Relaxed structures: Mg4ZnGa

The outermost plane of Ga on both faces of a (110) film of Mg4ZnGa was replaced by Al, Si or In. The film has 30 atoms in its cell. They relaxed, at the in-plane lattice that an earlier step gave it.

A (110) film of Mg4ZnGa, about 12 Å thick, relaxed in PBEsol:
30
Lattice="11.2808 0 0 0 4.5602 0 0 0 22.1636" pbc="T T F"
Mg 1.596 0 6.477
Ga 5.64 0 6.525
Mg 9.685 0 6.477
Zn 0 2.28 6.474
Mg 3.872 2.28 6.491
Mg 7.408 2.28 6.491
Zn 0 0 8.811
Mg 3.826 0 8.768
Mg 7.454 0 8.768
Mg 1.645 2.28 8.765
Ga 5.64 2.28 8.789
Mg 9.635 2.28 8.765
Mg 1.647 0 11.082
Ga 5.64 0 11.082
Mg 9.634 0 11.082
Zn 0 2.28 11.082
Mg 3.84 2.28 11.082
Mg 7.441 2.28 11.082
Zn 0 0 13.352
Mg 3.826 0 13.395
Mg 7.454 0 13.395
Mg 1.645 2.28 13.398
Ga 5.64 2.28 13.375
Mg 9.635 2.28 13.398
Ga 5.64 0 15.638
Mg 1.596 0 15.687
Mg 9.685 0 15.687
Zn 0 2.28 15.69
Mg 3.872 2.28 15.673
Mg 7.408 2.28 15.673

A (110) film of Mg4ZnGa, about 12 Å thick, relaxed in r2SCAN:
30
Lattice="11.2808 0 0 0 4.5602 0 0 0 22.1636" pbc="T T F"
Ga 5.64 0 6.439
Mg 1.597 0 6.482
Mg 9.684 0 6.482
Zn 0 2.28 6.467
Mg 3.917 2.28 6.479
Mg 7.363 2.28 6.479
Mg 3.866 0 8.746
Mg 7.414 0 8.746
Zn 0 0 8.815
Mg 1.657 2.28 8.755
Ga 5.64 2.28 8.79
Mg 9.623 2.28 8.755
Mg 1.665 0 11.082
Ga 5.64 0 11.082
Mg 9.615 0 11.082
Zn 0 2.28 11.082
Mg 3.861 2.28 11.082
Mg 7.42 2.28 11.082
Zn 0 0 13.349
Mg 3.866 0 13.417
Mg 7.414 0 13.417
Mg 1.657 2.28 13.409
Ga 5.64 2.28 13.374
Mg 9.623 2.28 13.409
Mg 1.597 0 15.681
Ga 5.64 0 15.725
Mg 9.684 0 15.681
Zn 0 2.28 15.697
Mg 3.917 2.28 15.684
Mg 7.363 2.28 15.684

A (110) film of Mg4ZnGa, about 12 Å thick, with Al for the outermost Ga, relaxed in PBEsol:
30
Lattice="11.2808 0 0 0 4.5602 0 0 0 22.2155" pbc="T T F"
Mg 1.581 0 6.497
Mg 9.7 0 6.497
Zn 0 2.28 6.48
Mg 3.797 2.28 6.486
Mg 7.484 2.28 6.486
Al 5.64 0 6.58
Ga 5.64 2.28 8.722
Zn 0 0 8.84
Mg 3.802 0 8.814
Mg 7.479 0 8.814
Mg 1.635 2.28 8.793
Mg 9.646 2.28 8.793
Mg 1.648 0 11.108
Ga 5.64 0 11.108
Mg 9.633 0 11.108
Zn 0 2.28 11.108
Mg 3.876 2.28 11.108
Mg 7.405 2.28 11.108
Zn 0 0 13.376
Mg 3.802 0 13.401
Mg 7.479 0 13.401
Mg 1.635 2.28 13.422
Mg 9.646 2.28 13.422
Ga 5.64 2.28 13.494
Al 5.64 0 15.636
Mg 1.581 0 15.718
Mg 9.7 0 15.718
Zn 0 2.28 15.736
Mg 3.797 2.28 15.73
Mg 7.484 2.28 15.73

A (110) film of Mg4ZnGa, about 12 Å thick, with Al for the outermost Ga, relaxed in r2SCAN:
30
Lattice="11.2808 0 0 0 4.5602 0 0 0 22.2155" pbc="T T F"
Mg 1.582 0 6.511
Al 5.64 0 6.496
Mg 9.699 0 6.511
Zn 0 2.28 6.49
Mg 3.82 2.28 6.474
Mg 7.461 2.28 6.474
Ga 5.64 2.28 8.701
Mg 3.844 0 8.791
Mg 7.436 0 8.791
Mg 1.649 2.28 8.791
Mg 9.632 2.28 8.791
Zn 0 0 8.851
Mg 1.671 0 11.108
Ga 5.64 0 11.108
Mg 9.61 0 11.108
Zn 0 2.28 11.108
Mg 3.907 2.28 11.108
Mg 7.374 2.28 11.108
Zn 0 0 13.365
Mg 3.844 0 13.424
Mg 7.436 0 13.424
Mg 1.649 2.28 13.425
Mg 9.632 2.28 13.425
Ga 5.64 2.28 13.515
Mg 1.582 0 15.705
Al 5.64 0 15.72
Mg 9.699 0 15.705
Zn 0 2.28 15.726
Mg 3.82 2.28 15.741
Mg 7.461 2.28 15.741

A (110) film of Mg4ZnGa, about 12 Å thick, with Si for the outermost Ga, relaxed in PBEsol:
30
Lattice="11.2808 0 0 0 4.5602 0 0 0 22.2155" pbc="T T F"
Mg 1.626 0 6.544
Si 5.64 0 6.499
Mg 9.655 0 6.544
Mg 4.049 2.28 6.475
Mg 7.232 2.28 6.475
Zn 0 2.28 6.574
Mg 3.945 0 8.746
Mg 7.336 0 8.746
Mg 1.707 2.28 8.792
Mg 9.574 2.28 8.792
Zn 0 0 8.862
Ga 5.64 2.28 8.945
Mg 1.689 0 11.108
Ga 5.64 0 11.108
Mg 9.592 0 11.108
Zn 0 2.28 11.108
Mg 3.847 2.28 11.108
Mg 7.434 2.28 11.108
Ga 5.64 2.28 13.271
Zn 0 0 13.353
Mg 1.707 2.28 13.423
Mg 9.574 2.28 13.423
Mg 3.945 0 13.47
Mg 7.336 0 13.47
Zn 0 2.28 15.642
Mg 1.626 0 15.671
Si 5.64 0 15.716
Mg 9.655 0 15.671
Mg 4.049 2.28 15.741
Mg 7.232 2.28 15.741

A (110) film of Mg4ZnGa, about 12 Å thick, with Si for the outermost Ga, relaxed in r2SCAN:
30
Lattice="11.2808 0 0 0 4.5602 0 0 0 22.2155" pbc="T T F"
Mg 1.606 0 6.519
Si 5.64 0 6.458
Mg 9.675 0 6.519
Zn 0 2.28 6.505
Mg 4.063 2.28 6.49
Mg 7.218 2.28 6.49
Mg 3.946 0 8.732
Mg 7.334 0 8.732
Zn 0 0 8.847
Mg 1.686 2.28 8.765
Mg 9.595 2.28 8.765
Ga 5.64 2.28 8.971
Mg 1.677 0 11.108
Ga 5.64 0 11.108
Mg 9.604 0 11.108
Zn 0 2.28 11.108
Mg 3.828 2.28 11.108
Mg 7.453 2.28 11.108
Ga 5.64 2.28 13.245
Zn 0 0 13.368
Mg 3.946 0 13.484
Mg 7.334 0 13.484
Mg 1.686 2.28 13.451
Mg 9.595 2.28 13.451
Mg 1.606 0 15.697
Mg 9.675 0 15.697
Zn 0 2.28 15.711
Mg 4.063 2.28 15.726
Mg 7.218 2.28 15.726
Si 5.64 0 15.757

A (110) film of Mg4ZnGa, about 12 Å thick, with In for the outermost Ga, relaxed in PBEsol:
30
Lattice="11.2808 0 0 0 4.5602 0 0 0 22.2155" pbc="T T F"
In 5.64 0 6.233
Mg 1.56 0 6.515
Mg 9.721 0 6.515
Zn 0 2.28 6.51
Mg 3.715 2.28 6.51
Mg 7.566 2.28 6.51
Ga 5.64 2.28 8.732
Mg 3.838 0 8.78
Mg 7.443 0 8.78
Mg 1.639 2.28 8.818
Mg 9.641 2.28 8.818
Zn 0 0 8.87
Mg 1.676 0 11.108
Ga 5.64 0 11.108
Mg 9.604 0 11.108
Zn 0 2.28 11.108
Mg 3.884 2.28 11.108
Mg 7.397 2.28 11.108
Zn 0 0 13.346
Mg 3.838 0 13.436
Mg 7.443 0 13.436
Mg 1.639 2.28 13.398
Mg 9.641 2.28 13.398
Ga 5.64 2.28 13.484
Mg 1.56 0 15.701
Mg 9.721 0 15.701
Zn 0 2.28 15.706
Mg 3.715 2.28 15.706
Mg 7.566 2.28 15.706
In 5.64 0 15.983

A (110) film of Mg4ZnGa, about 12 Å thick, with In for the outermost Ga, relaxed in r2SCAN:
30
Lattice="11.2808 0 0 0 4.5602 0 0 0 22.2155" pbc="T T F"
In 5.64 0 6.173
Mg 1.555 0 6.514
Mg 9.726 0 6.514
Zn 0 2.28 6.492
Mg 3.731 2.28 6.505
Mg 7.55 2.28 6.505
Ga 5.64 2.28 8.72
Mg 3.854 0 8.766
Mg 7.427 0 8.766
Mg 1.638 2.28 8.806
Mg 9.643 2.28 8.806
Zn 0 0 8.868
Mg 1.68 0 11.108
Ga 5.64 0 11.108
Mg 9.6 0 11.108
Zn 0 2.28 11.108
Mg 3.892 2.28 11.108
Mg 7.389 2.28 11.108
Zn 0 0 13.347
Mg 3.854 0 13.449
Mg 7.427 0 13.449
Mg 1.638 2.28 13.41
Mg 9.643 2.28 13.41
Ga 5.64 2.28 13.496
Mg 1.555 0 15.702
Mg 9.726 0 15.702
Zn 0 2.28 15.724
Mg 3.731 2.28 15.711
Mg 7.55 2.28 15.711
In 5.64 0 16.042
